Relaxed structures: TaNbMo5P7

One point defect at a time was put into TaNbMo5P7: Mo vacancy (site 2 of 5); P interstitial; H interstitial. The perfect cell has 42 atoms. Its lattice was held, and the atoms relaxed.

TaNbMo5P7 (P3m1), relaxed in r2SCAN:
{"group": "P3m1", "cell": {"a": 3.259, "c": 22.563}, "sites": [["Mo", "1a", 0, 0, 0.1467], ["Mo", "1a", 0, 0, 0.2867], ["Mo", "1a", 0, 0, 0.4273], ["Mo", "1a", 0, 0, 0.5673], ["Mo", "1a", 0, 0, 0.8575], ["Nb", "1a", 0, 0, 0.7126], ["P", "1c", "2/3", "1/3", 0.0764], ["P", "1c", "2/3", "1/3", 0.2167], ["P", "1c", "2/3", "1/3", 0.3571], ["P", "1c", "2/3", "1/3", 0.4974], ["P", "1c", "2/3", "1/3", 0.6376], ["P", "1c", "2/3", "1/3", 0.7873], ["P", "1c", "2/3", "1/3", 0.9276], ["Ta", "1a", 0, 0, 0.0019]]}

TaNbMo5P7 (P3m1), relaxed in PBEsol:
{"group": "P3m1", "cell": {"a": 3.227, "c": 22.52}, "sites": [["Mo", "1a", 0, 0, 0.1427], ["Mo", "1a", 0, 0, 0.4327], ["Mo", "1a", 0, 0, 0.5727], ["Mo", "1a", 0, 0, 0.7131], ["Mo", "1a", 0, 0, 0.8531], ["Nb", "1a", 0, 0, 0.2875], ["P", "1c", "2/3", "1/3", 0.0726], ["P", "1c", "2/3", "1/3", 0.2131], ["P", "1c", "2/3", "1/3", 0.3623], ["P", "1c", "2/3", "1/3", 0.5026], ["P", "1c", "2/3", "1/3", 0.6429], ["P", "1c", "2/3", "1/3", 0.7831], ["P", "1c", "2/3", "1/3", 0.9234], ["Ta", "1a", 0, 0, 0.9981]]}

TaNbMo5P7 (P3m1), relaxed in r2SCAN+SOC:
{"group": "P3m1", "cell": {"a": 3.259, "c": 22.563}, "sites": [["Mo", "1a", 0, 0, 0.1467], ["Mo", "1a", 0, 0, 0.2867], ["Mo", "1a", 0, 0, 0.4272], ["Mo", "1a", 0, 0, 0.5673], ["Mo", "1a", 0, 0, 0.8575], ["Nb", "1a", 0, 0, 0.7126], ["P", "1c", "2/3", "1/3", 0.0764], ["P", "1c", "2/3", "1/3", 0.2167], ["P", "1c", "2/3", "1/3", 0.357], ["P", "1c", "2/3", "1/3", 0.4974], ["P", "1c", "2/3", "1/3", 0.6376], ["P", "1c", "2/3", "1/3", 0.7873], ["P", "1c", "2/3", "1/3", 0.9276], ["Ta", "1a", 0, 0, 0.0019]]}

A neutral Mo vacancy (site 2 of 5) in TaNbMo5P7 (P3m1), 42-atom cell, relaxed in r2SCAN:
{"group": "P31m", "cell": {"a": 5.644, "c": 22.563}, "sites": [["Mo", "1a", 0, 0, 0.1434], ["Mo", "1a", 0, 0, 0.5716], ["Mo", "1a", 0, 0, 0.7121], ["Mo", "1a", 0, 0, 0.8528], ["Mo", "2b", "1/3", "2/3", 0.1433], ["Mo", "2b", "1/3", "2/3", 0.433], ["Mo", "2b", "1/3", "2/3", 0.5718], ["Mo", "2b", "1/3", "2/3", 0.7128], ["Mo", "2b", "1/3", "2/3", 0.8529], ["Nb", "1a", 0, 0, 0.2894], ["Nb", "2b", "1/3", "2/3", 0.29], ["P", "3c", 0, 0.3223, 0.3633], ["P", "3c", 0, 0.3224, 0.5014], ["P", "3c", 0, 0.3331, 0.0727], ["P", "3c", 0, 0.3332, 0.9234], ["P", "3c", 0, 0.3333, 0.7824], ["P", "3c", 0, 0.3344, 0.2134], ["P", "3c", 0, 0.3364, 0.6418], ["Ta", "1a", 0, 0, 0.9983], ["Ta", "2b", "1/3", "2/3", 0.9984]]}

A neutral Mo vacancy (site 2 of 5) in TaNbMo5P7 (P3m1), 42-atom cell, relaxed in PBEsol:
{"group": "P31m", "cell": {"a": 5.589, "c": 22.52}, "sites": [["Mo", "1a", 0, 0, 0.1437], ["Mo", "1a", 0, 0, 0.5717], ["Mo", "1a", 0, 0, 0.7119], ["Mo", "1a", 0, 0, 0.8527], ["Mo", "2b", "1/3", "2/3", 0.1435], ["Mo", "2b", "1/3", "2/3", 0.4329], ["Mo", "2b", "1/3", "2/3", 0.5714], ["Mo", "2b", "1/3", "2/3", 0.7125], ["Mo", "2b", "1/3", "2/3", 0.8527], ["Nb", "1a", 0, 0, 0.2891], ["Nb", "2b", "1/3", "2/3", 0.2903], ["P", "3c", 0, 0.3192, 0.364], ["P", "3c", 0, 0.3193, 0.5007], ["P", "3c", 0, 0.333, 0.073], ["P", "3c", 0, 0.3332, 0.9233], ["P", "3c", 0, 0.3332, 0.7822], ["P", "3c", 0, 0.3349, 0.214], ["P", "3c", 0, 0.3368, 0.6416], ["Ta", "1a", 0, 0, 0.9983], ["Ta", "2b", "1/3", "2/3", 0.9984]]}

A neutral Mo vacancy (site 2 of 5) in TaNbMo5P7 (P3m1), 42-atom cell, relaxed in r2SCAN+SOC:
{"group": "P31m", "cell": {"a": 5.644, "c": 22.563}, "sites": [["Mo", "1a", 0, 0, 0.1434], ["Mo", "1a", 0, 0, 0.5716], ["Mo", "1a", 0, 0, 0.7121], ["Mo", "1a", 0, 0, 0.8529], ["Mo", "2b", "1/3", "2/3", 0.1432], ["Mo", "2b", "1/3", "2/3", 0.433], ["Mo", "2b", "1/3", "2/3", 0.5718], ["Mo", "2b", "1/3", "2/3", 0.7128], ["Mo", "2b", "1/3", "2/3", 0.853], ["Nb", "1a", 0, 0, 0.2894], ["Nb", "2b", "1/3", "2/3", 0.29], ["P", "3c", 0, 0.3223, 0.3633], ["P", "3c", 0, 0.3224, 0.5014], ["P", "3c", 0, 0.3331, 0.0726], ["P", "3c", 0, 0.3332, 0.9234], ["P", "3c", 0, 0.3333, 0.7825], ["P", "3c", 0, 0.3344, 0.2133], ["P", "3c", 0, 0.3364, 0.6418], ["Ta", "1a", 0, 0, 0.9983], ["Ta", "2b", "1/3", "2/3", 0.9984]]}

A neutral P interstitial in TaNbMo5P7 (P3m1), 42-atom cell, relaxed in r2SCAN:
{"group": "P31m", "cell": {"a": 5.644, "c": 22.563}, "sites": [["Mo", "3c", 0, 0.6107, 0.4233], ["Mo", "3c", 0, 0.6179, 0.5781], ["Mo", "3c", 0, 0.6653, 0.1375], ["Mo", "3c", 0, 0.6663, 0.7171], ["Mo", "3c", 0, 0.667, 0.8544], ["Nb", "3c", 0, 0.6659, 0.2794], ["P", "1a", 0, 0, 0.0689], ["P", "1a", 0, 0, 0.2065], ["P", "1a", 0, 0, 0.354], ["P", "1a", 0, 0, 0.4545], ["P", "1a", 0, 0, 0.5438], ["P", "1a", 0, 0, 0.6458], ["P", "1a", 0, 0, 0.7851], ["P", "1a", 0, 0, 0.9232], ["P", "2b", "1/3", "2/3", 0.0688], ["P", "2b", "1/3", "2/3", 0.2064], ["P", "2b", "1/3", "2/3", 0.3511], ["P", "2b", "1/3", "2/3", 0.5013], ["P", "2b", "1/3", "2/3", 0.6496], ["P", "2b", "1/3", "2/3", 0.7862], ["P", "2b", "1/3", "2/3", 0.9234], ["Ta", "3c", 0, 0.6664, 0.9961]]}

A neutral P interstitial in TaNbMo5P7 (P3m1), 42-atom cell, relaxed in PBEsol:
{"group": "P31m", "cell": {"a": 5.589, "c": 22.52}, "sites": [["Mo", "3c", 0, 0.6087, 0.423], ["Mo", "3c", 0, 0.6161, 0.5784], ["Mo", "3c", 0, 0.6654, 0.1376], ["Mo", "3c", 0, 0.6669, 0.8545], ["Mo", "3c", 0, 0.6669, 0.7173], ["Nb", "3c", 0, 0.6666, 0.2792], ["P", "1a", 0, 0, 0.069], ["P", "1a", 0, 0, 0.2065], ["P", "1a", 0, 0, 0.3541], ["P", "1a", 0, 0, 0.4543], ["P", "1a", 0, 0, 0.5435], ["P", "1a", 0, 0, 0.6455], ["P", "1a", 0, 0, 0.7854], ["P", "1a", 0, 0, 0.9232], ["P", "2b", "1/3", "2/3", 0.0688], ["P", "2b", "1/3", "2/3", 0.2065], ["P", "2b", "1/3", "2/3", 0.3505], ["P", "2b", "1/3", "2/3", 0.5012], ["P", "2b", "1/3", "2/3", 0.6501], ["P", "2b", "1/3", "2/3", 0.7862], ["P", "2b", "1/3", "2/3", 0.9234], ["Ta", "3c", 0, 0.6665, 0.9961]]}

A neutral P interstitial in TaNbMo5P7 (P3m1), 42-atom cell, relaxed in r2SCAN+SOC:
{"group": "P31m", "cell": {"a": 5.644, "c": 22.563}, "sites": [["Mo", "3c", 0, 0.6108, 0.4233], ["Mo", "3c", 0, 0.6174, 0.578], ["Mo", "3c", 0, 0.6653, 0.1375], ["Mo", "3c", 0, 0.6664, 0.7171], ["Mo", "3c", 0, 0.667, 0.8544], ["Nb", "3c", 0, 0.666, 0.2794], ["P", "1a", 0, 0, 0.0688], ["P", "1a", 0, 0, 0.2065], ["P", "1a", 0, 0, 0.3541], ["P", "1a", 0, 0, 0.4546], ["P", "1a", 0, 0, 0.544], ["P", "1a", 0, 0, 0.6459], ["P", "1a", 0, 0, 0.7852], ["P", "1a", 0, 0, 0.9232], ["P", "2b", "1/3", "2/3", 0.0687], ["P", "2b", "1/3", "2/3", 0.2064], ["P", "2b", "1/3", "2/3", 0.3511], ["P", "2b", "1/3", "2/3", 0.5012], ["P", "2b", "1/3", "2/3", 0.6496], ["P", "2b", "1/3", "2/3", 0.7862], ["P", "2b", "1/3", "2/3", 0.9235], ["Ta", "3c", 0, 0.6664, 0.9961]]}

A neutral H interstitial in TaNbMo5P7 (P3m1), 42-atom cell, relaxed in r2SCAN:
{"group": "P31m", "cell": {"a": 5.644, "c": 22.563}, "sites": [["H", "1a", 0, 0, 0.2885], ["Mo", "3c", 0, 0.3313, 0.1434], ["Mo", "3c", 0, 0.3318, 0.4336], ["Mo", "3c", 0, 0.3331, 0.5737], ["Mo", "3c", 0, 0.3333, 0.7142], ["Mo", "3c", 0, 0.3333, 0.8541], ["Nb", "3c", 0, 0.3345, 0.2883], ["P", "3c", 0, 0.6609, 0.2128], ["P", "3c", 0, 0.661, 0.3639], ["P", "3c", 0, 0.666, 0.5037], ["P", "3c", 0, 0.666, 0.073], ["P", "3c", 0, 0.6665, 0.6439], ["P", "3c", 0, 0.6666, 0.9244], ["P", "3c", 0, 0.6666, 0.7842], ["Ta", "3c", 0, 0.3332, 0.9989]]}

A neutral H interstitial in TaNbMo5P7 (P3m1), 42-atom cell, relaxed in PBEsol:
{"group": "P31m", "cell": {"a": 5.589, "c": 22.52}, "sites": [["H", "1a", 0, 0, 0.2894], ["Mo", "3c", 0, 0.3316, 0.1436], ["Mo", "3c", 0, 0.3319, 0.4336], ["Mo", "3c", 0, 0.3331, 0.5736], ["Mo", "3c", 0, 0.3333, 0.714], ["Mo", "3c", 0, 0.3334, 0.8539], ["Nb", "3c", 0, 0.3351, 0.2884], ["P", "3c", 0, 0.6616, 0.3637], ["P", "3c", 0, 0.6618, 0.2133], ["P", "3c", 0, 0.666, 0.5037], ["P", "3c", 0, 0.6661, 0.0732], ["P", "3c", 0, 0.6665, 0.6438], ["P", "3c", 0, 0.6666, 0.9242], ["P", "3c", 0, 0.6666, 0.7839], ["Ta", "3c", 0, 0.3332, 0.9989]]}

A neutral H interstitial in TaNbMo5P7 (P3m1), 42-atom cell, relaxed in r2SCAN+SOC:
{"group": "P31m", "cell": {"a": 5.644, "c": 22.563}, "sites": [["H", "1a", 0, 0, 0.2885], ["Mo", "3c", 0, 0.3314, 0.1434], ["Mo", "3c", 0, 0.3318, 0.4336], ["Mo", "3c", 0, 0.3331, 0.5737], ["Mo", "3c", 0, 0.3333, 0.7142], ["Mo", "3c", 0, 0.3333, 0.8541], ["Nb", "3c", 0, 0.3345, 0.2883], ["P", "3c", 0, 0.6609, 0.2128], ["P", "3c", 0, 0.661, 0.3639], ["P", "3c", 0, 0.666, 0.5037], ["P", "3c", 0, 0.666, 0.073], ["P", "3c", 0, 0.6665, 0.6439], ["P", "3c", 0, 0.6666, 0.9244], ["P", "3c", 0, 0.6666, 0.7842], ["Ta", "3c", 0, 0.3332, 0.9989]]}
